Relaxed structures: Ti

One point defect at a time was put into pure Ti: Ti vacancy; B interstitial; N interstitial. The perfect cell has 27 atoms. Its lattice was held, and the atoms relaxed.

A neutral Ti vacancy in Ti (Fm-3m), 27-atom cell, relaxed in PBE (VASP):
{"group": "Fm-3m", "cell": {"a": 12.326}, "sites": [["Ti", "24e", 0, 0, 0.3344], ["Ti", "32f", 0.1664, 0.1664, 0.3336], ["Ti", "48h", 0, 0.1698, 0.1698]]}

A neutral B interstitial in Ti (Fm-3m), 27-atom cell, relaxed in r2SCAN (VASP):
{"group": "Fm-3m", "cell": {"a": 12.347}, "sites": [["B", "4b", 0, 0, 0.5], ["Ti", "4a", 0, 0, 0], ["Ti", "24e", 0, 0, 0.3235], ["Ti", "32f", 0.1685, 0.1685, 0.3315], ["Ti", "48h", 0, 0.1663, 0.1663]]}

A neutral B interstitial in Ti (Fm-3m), 27-atom cell, relaxed in PBE (VASP):
{"group": "Fm-3m", "cell": {"a": 12.326}, "sites": [["B", "4b", 0, 0, 0.5], ["Ti", "4a", 0, 0, 0], ["Ti", "24e", 0, 0, 0.3235], ["Ti", "32f", 0.1686, 0.1686, 0.3314], ["Ti", "48h", 0, 0.1662, 0.1662]]}

A neutral N interstitial in Ti (Fm-3m), 27-atom cell, relaxed in r2SCAN (VASP):
{"group": "Fm-3m", "cell": {"a": 12.347}, "sites": [["N", "4b", 0, 0, 0.5], ["Ti", "4a", 0, 0, 0], ["Ti", "24e", 0, 0, 0.3322], ["Ti", "32f", 0.169, 0.169, 0.331], ["Ti", "48h", 0, 0.1663, 0.1663]]}

A neutral N interstitial in Ti (Fm-3m), 27-atom cell, relaxed in PBE (VASP):
{"group": "Fm-3m", "cell": {"a": 12.326}, "sites": [["N", "4b", 0, 0, 0.5], ["Ti", "4a", 0, 0, 0], ["Ti", "24e", 0, 0, 0.3317], ["Ti", "32f", 0.1689, 0.1689, 0.3311], ["Ti", "48h", 0, 0.1663, 0.1663]]}
